Relaxed structures: Y2AuCuSi2

In Y2AuCuSi2, one Cu atom in 4 was replaced by Ni, Zn or Pt. All runs used one cell of 24 atoms, in which the atoms and the lattice relaxed.

Y2AuCuSi2 (P-6m2), relaxed in SOGGA (VASP):
{"group": "P-6m2", "cell": {"a": 4.173, "c": 7.531}, "sites": [["Au", "1b", 0, 0, 0.5], ["Cu", "1e", "2/3", "1/3", 0], ["Si", "1a", 0, 0, 0], ["Si", "1f", "2/3", "1/3", 0.5], ["Y", "2h", "1/3", "2/3", 0.2426]]}

Y2AuCuSi2 (P-6m2), relaxed in r2SCAN+rVV10 (our DFT code):
{"group": "P-6m2", "cell": {"a": 4.168, "c": 7.805}, "sites": [["Au", "1b", 0, 0, 0.5], ["Cu", "1e", "2/3", "1/3", 0], ["Si", "1a", 0, 0, 0], ["Si", "1f", "2/3", "1/3", 0.5], ["Y", "2h", "1/3", "2/3", 0.2425]]}

Y2AuCuSi2 (P-6m2), relaxed in HSE12s (our DFT code):
{"group": "P-6m2", "cell": {"a": 4.234, "c": 7.634}, "sites": [["Au", "1f", "2/3", "1/3", 0.5], ["Cu", "1c", "1/3", "2/3", 0], ["Si", "1d", "1/3", "2/3", 0.5], ["Si", "1e", "2/3", "1/3", 0], ["Y", "2g", 0, 0, 0.2446]]}

Y2AuCuSi2 (P-6m2), relaxed in HSE06 (our DFT code):
{"group": "P-6m2", "cell": {"a": 4.227, "c": 7.642}, "sites": [["Au", "1b", 0, 0, 0.5], ["Cu", "1e", "2/3", "1/3", 0], ["Si", "1a", 0, 0, 0], ["Si", "1f", "2/3", "1/3", 0.5], ["Y", "2h", "1/3", "2/3", 0.2447]]}

Ni substituting for Cu in Y2AuCuSi2 (P-6m2), 1 in 4, relaxed in r2SCAN (our DFT code):
{"group": "P-6m2", "cell": {"a": 8.362, "c": 7.787}, "sites": [["Au", "1d", "1/3", "2/3", 0.5], ["Au", "3k", 0.333, 0.1665, 0.5], ["Cu", "3j", 0.1663, 0.3325, 0], ["Ni", "1e", "2/3", "1/3", 0], ["Si", "1c", "1/3", "2/3", 0], ["Si", "1f", "2/3", "1/3", 0.5], ["Si", "3j", 0.3377, 0.1688, 0], ["Si", "3k", 0.1668, 0.3336, 0.5], ["Y", "2g", 0, 0, 0.2409], ["Y", "6n", 0.5025, 0.005, 0.2395]]}

Ni substituting for Cu in Y2AuCuSi2 (P-6m2), 1 in 4, relaxed in PBEsol (our DFT code):
{"group": "P-6m2", "cell": {"a": 8.332, "c": 7.606}, "sites": [["Au", "1f", "2/3", "1/3", 0.5], ["Au", "3k", 0.1668, 0.3336, 0.5], ["Cu", "3j", 0.0007, 0.5003, 0], ["Ni", "1a", 0, 0, 0], ["Si", "1b", 0, 0, 0.5], ["Si", "1e", "2/3", "1/3", 0], ["Si", "3j", 0.1646, 0.3293, 0], ["Si", "3k", 0.5002, 0.0003, 0.5], ["Y", "2h", "1/3", "2/3", 0.2409], ["Y", "6n", 0.3286, 0.1643, 0.2399]]}

Ni substituting for Cu in Y2AuCuSi2 (P-6m2), 1 in 4, relaxed in SOGGA (VASP):
{"group": "P-6m2", "cell": {"a": 8.328, "c": 7.531}, "sites": [["Au", "1d", "1/3", "2/3", 0.5], ["Au", "3k", 0.3331, 0.1666, 0.5], ["Cu", "3j", 0.1664, 0.3327, 0], ["Ni", "1e", "2/3", "1/3", 0], ["Si", "1c", "1/3", "2/3", 0], ["Si", "1f", "2/3", "1/3", 0.5], ["Si", "3j", 0.3373, 0.1686, 0], ["Si", "3k", 0.1668, 0.3336, 0.5], ["Y", "2g", 0, 0, 0.2413], ["Y", "6n", 0.5023, 0.0046, 0.2404]]}

Ni substituting for Cu in Y2AuCuSi2 (P-6m2), 1 in 4, relaxed in r2SCAN+rVV10 (our DFT code):
{"group": "P-6m2", "cell": {"a": 8.346, "c": 7.735}, "sites": [["Au", "1d", "1/3", "2/3", 0.5], ["Au", "3k", 0.333, 0.1665, 0.5], ["Cu", "3j", 0.1663, 0.3326, 0], ["Ni", "1e", "2/3", "1/3", 0], ["Si", "1c", "1/3", "2/3", 0], ["Si", "1f", "2/3", "1/3", 0.5], ["Si", "3j", 0.3375, 0.1688, 0], ["Si", "3k", 0.1668, 0.3336, 0.5], ["Y", "2g", 0, 0, 0.241], ["Y", "6n", 0.5024, 0.0048, 0.2397]]}

Ni substituting for Cu in Y2AuCuSi2 (P-6m2), 1 in 4, relaxed in HSE12s (our DFT code):
{"group": "P-6m2", "cell": {"a": 8.416, "c": 7.691}, "sites": [["Au", "1f", "2/3", "1/3", 0.5], ["Au", "3k", 0.1669, 0.3338, 0.5], ["Cu", "3j", 0.0009, 0.5005, 0], ["Ni", "1a", 0, 0, 0], ["Si", "1b", 0, 0, 0.5], ["Si", "1e", "2/3", "1/3", 0], ["Si", "3j", 0.1637, 0.3275, 0], ["Si", "3k", 0.5002, 0.0003, 0.5], ["Y", "2h", "1/3", "2/3", 0.241], ["Y", "6n", 0.3276, 0.1638, 0.24]]}

Ni substituting for Cu in Y2AuCuSi2 (P-6m2), 1 in 4, relaxed in HSE06 (our DFT code):
{"group": "P-6m2", "cell": {"a": 8.407, "c": 7.7}, "sites": [["Au", "1b", 0, 0, 0.5], ["Au", "3k", 0.5002, 0.0004, 0.5], ["Cu", "3j", 0.3342, 0.1671, 0], ["Ni", "1c", "1/3", "2/3", 0], ["Si", "1a", 0, 0, 0], ["Si", "1d", "1/3", "2/3", 0.5], ["Si", "3j", 0.0051, 0.5026, 0], ["Si", "3k", 0.333, 0.1665, 0.5], ["Y", "2i", "2/3", "1/3", 0.2409], ["Y", "6n", 0.1695, 0.339, 0.2397]]}

Zn substituting for Cu in Y2AuCuSi2 (P-6m2), 1 in 4, relaxed in r2SCAN (our DFT code):
{"group": "P-6m2", "cell": {"a": 8.334, "c": 7.95}, "sites": [["Au", "1d", "1/3", "2/3", 0.5], ["Au", "3k", 0.3336, 0.1668, 0.5], ["Cu", "3j", 0.1672, 0.3345, 0], ["Si", "1c", "1/3", "2/3", 0], ["Si", "1f", "2/3", "1/3", 0.5], ["Si", "3j", 0.328, 0.164, 0], ["Si", "3k", 0.1665, 0.333, 0.5], ["Y", "2g", 0, 0, 0.245], ["Y", "6n", 0.0031, 0.5015, 0.2451], ["Zn", "1e", "2/3", "1/3", 0]]}

Zn substituting for Cu in Y2AuCuSi2 (P-6m2), 1 in 4, relaxed in PBEsol (our DFT code):
{"group": "P-6m2", "cell": {"a": 8.329, "c": 7.709}, "sites": [["Au", "1f", "2/3", "1/3", 0.5], ["Au", "3k", 0.1665, 0.3331, 0.5], ["Cu", "3j", 0.5006, 0.0011, 0], ["Si", "1b", 0, 0, 0.5], ["Si", "1e", "2/3", "1/3", 0], ["Si", "3j", 0.1692, 0.3384, 0], ["Si", "3k", 0.0004, 0.5002, 0.5], ["Y", "2h", "1/3", "2/3", 0.2442], ["Y", "6n", 0.3363, 0.1681, 0.2446], ["Zn", "1a", 0, 0, 0]]}

Zn substituting for Cu in Y2AuCuSi2 (P-6m2), 1 in 4, relaxed in SOGGA (VASP):
{"group": "P-6m2", "cell": {"a": 8.341, "c": 7.588}, "sites": [["Au", "1d", "1/3", "2/3", 0.5], ["Au", "3k", 0.3336, 0.1668, 0.5], ["Cu", "3j", 0.1672, 0.3344, 0], ["Si", "1c", "1/3", "2/3", 0], ["Si", "1f", "2/3", "1/3", 0.5], ["Si", "3j", 0.3285, 0.1642, 0], ["Si", "3k", 0.1664, 0.3328, 0.5], ["Y", "2g", 0, 0, 0.2444], ["Y", "6n", 0.0028, 0.5014, 0.245], ["Zn", "1e", "2/3", "1/3", 0]]}

Zn substituting for Cu in Y2AuCuSi2 (P-6m2), 1 in 4, relaxed in r2SCAN+rVV10 (our DFT code):
{"group": "P-6m2", "cell": {"a": 8.32, "c": 7.897}, "sites": [["Au", "1b", 0, 0, 0.5], ["Au", "3k", 0.0003, 0.5001, 0.5], ["Cu", "3j", 0.3322, 0.1661, 0], ["Si", "1a", 0, 0, 0], ["Si", "1d", "1/3", "2/3", 0.5], ["Si", "3j", 0.5026, 0.0053, 0], ["Si", "3k", 0.3337, 0.1668, 0.5], ["Y", "2i", "2/3", "1/3", 0.245], ["Y", "6n", 0.1652, 0.3303, 0.2451], ["Zn", "1c", "1/3", "2/3", 0]]}

Zn substituting for Cu in Y2AuCuSi2 (P-6m2), 1 in 4, relaxed in HSE12s (our DFT code):
{"group": "P-6m2", "cell": {"a": 8.48, "c": 7.646}, "sites": [["Au", "1d", "1/3", "2/3", 0.5], ["Au", "3k", 0.3336, 0.1668, 0.5], ["Cu", "3j", 0.1673, 0.3345, 0], ["Si", "1c", "1/3", "2/3", 0], ["Si", "1f", "2/3", "1/3", 0.5], ["Si", "3j", 0.3296, 0.1648, 0], ["Si", "3k", 0.1662, 0.3324, 0.5], ["Y", "2g", 0, 0, 0.2467], ["Y", "6n", 0.0031, 0.5016, 0.2478], ["Zn", "1e", "2/3", "1/3", 0]]}

Zn substituting for Cu in Y2AuCuSi2 (P-6m2), 1 in 4, relaxed in HSE06 (our DFT code):
{"group": "P-6m2", "cell": {"a": 8.462, "c": 7.672}, "sites": [["Au", "1d", "1/3", "2/3", 0.5], ["Au", "3k", 0.3336, 0.1668, 0.5], ["Cu", "3j", 0.1673, 0.3345, 0], ["Si", "1c", "1/3", "2/3", 0], ["Si", "1f", "2/3", "1/3", 0.5], ["Si", "3j", 0.3294, 0.1647, 0], ["Si", "3k", 0.1662, 0.3324, 0.5], ["Y", "2g", 0, 0, 0.2467], ["Y", "6n", 0.003, 0.5015, 0.2478], ["Zn", "1e", "2/3", "1/3", 0]]}

Pt substituting for Cu in Y2AuCuSi2 (P-6m2), 1 in 4, relaxed in r2SCAN (our DFT code):
{"group": "P-6m2", "cell": {"a": 8.392, "c": 7.814}, "sites": [["Au", "1d", "1/3", "2/3", 0.5], ["Au", "3k", 0.3341, 0.167, 0.5], ["Cu", "3j", 0.1665, 0.333, 0], ["Pt", "1e", "2/3", "1/3", 0], ["Si", "1c", "1/3", "2/3", 0], ["Si", "1f", "2/3", "1/3", 0.5], ["Si", "3j", 0.3266, 0.1633, 0], ["Si", "3k", 0.1668, 0.3335, 0.5], ["Y", "2g", 0, 0, 0.2445], ["Y", "6n", 0.5012, 0.0025, 0.2403]]}

Pt substituting for Cu in Y2AuCuSi2 (P-6m2), 1 in 4, relaxed in PBEsol (our DFT code):
{"group": "P-6m2", "cell": {"a": 8.364, "c": 7.63}, "sites": [["Au", "1b", 0, 0, 0.5], ["Au", "3k", 0.0009, 0.5004, 0.5], ["Cu", "3j", 0.3332, 0.1666, 0], ["Pt", "1c", "1/3", "2/3", 0], ["Si", "1a", 0, 0, 0], ["Si", "1d", "1/3", "2/3", 0.5], ["Si", "3j", 0.5034, 0.0068, 0], ["Si", "3k", 0.3334, 0.1667, 0.5], ["Y", "2i", "2/3", "1/3", 0.2442], ["Y", "6n", 0.1677, 0.3355, 0.2407]]}

Pt substituting for Cu in Y2AuCuSi2 (P-6m2), 1 in 4, relaxed in SOGGA (VASP):
{"group": "P-6m2", "cell": {"a": 8.358, "c": 7.553}, "sites": [["Au", "1f", "2/3", "1/3", 0.5], ["Au", "3k", 0.1662, 0.3323, 0.5], ["Cu", "3j", 0.5001, 0.0002, 0], ["Pt", "1a", 0, 0, 0], ["Si", "1b", 0, 0, 0.5], ["Si", "1e", "2/3", "1/3", 0], ["Si", "3j", 0.1699, 0.3397, 0], ["Si", "3k", 0.0003, 0.5001, 0.5], ["Y", "2h", "1/3", "2/3", 0.2442], ["Y", "6n", 0.3313, 0.1656, 0.2412]]}

Pt substituting for Cu in Y2AuCuSi2 (P-6m2), 1 in 4, relaxed in r2SCAN+rVV10 (our DFT code):
{"group": "P-6m2", "cell": {"a": 8.377, "c": 7.761}, "sites": [["Au", "1b", 0, 0, 0.5], ["Au", "3k", 0.0008, 0.5004, 0.5], ["Cu", "3j", 0.3336, 0.1668, 0], ["Pt", "1c", "1/3", "2/3", 0], ["Si", "1a", 0, 0, 0], ["Si", "1d", "1/3", "2/3", 0.5], ["Si", "3j", 0.5034, 0.0069, 0], ["Si", "3k", 0.3332, 0.1666, 0.5], ["Y", "2i", "2/3", "1/3", 0.2446], ["Y", "6n", 0.1678, 0.3357, 0.2405]]}

Pt substituting for Cu in Y2AuCuSi2 (P-6m2), 1 in 4, relaxed in HSE12s (our DFT code):
{"group": "P-6m2", "cell": {"a": 8.444, "c": 7.719}, "sites": [["Au", "1d", "1/3", "2/3", 0.5], ["Au", "3k", 0.3338, 0.1669, 0.5], ["Cu", "3j", 0.1666, 0.3331, 0], ["Pt", "1e", "2/3", "1/3", 0], ["Si", "1c", "1/3", "2/3", 0], ["Si", "1f", "2/3", "1/3", 0.5], ["Si", "3j", 0.329, 0.1645, 0], ["Si", "3k", 0.1667, 0.3333, 0.5], ["Y", "2g", 0, 0, 0.2439], ["Y", "6n", 0.5018, 0.0035, 0.2409]]}

Pt substituting for Cu in Y2AuCuSi2 (P-6m2), 1 in 4, relaxed in HSE06 (our DFT code):
{"group": "P-6m2", "cell": {"a": 8.436, "c": 7.725}, "sites": [["Au", "1f", "2/3", "1/3", 0.5], ["Au", "3k", 0.1664, 0.3328, 0.5], ["Cu", "3j", 0.0002, 0.5001, 0], ["Pt", "1a", 0, 0, 0], ["Si", "1b", 0, 0, 0.5], ["Si", "1e", "2/3", "1/3", 0], ["Si", "3j", 0.1692, 0.3385, 0], ["Si", "3k", 0.5, 0.0001, 0.5], ["Y", "2h", "1/3", "2/3", 0.244], ["Y", "6n", 0.33, 0.165, 0.2406]]}
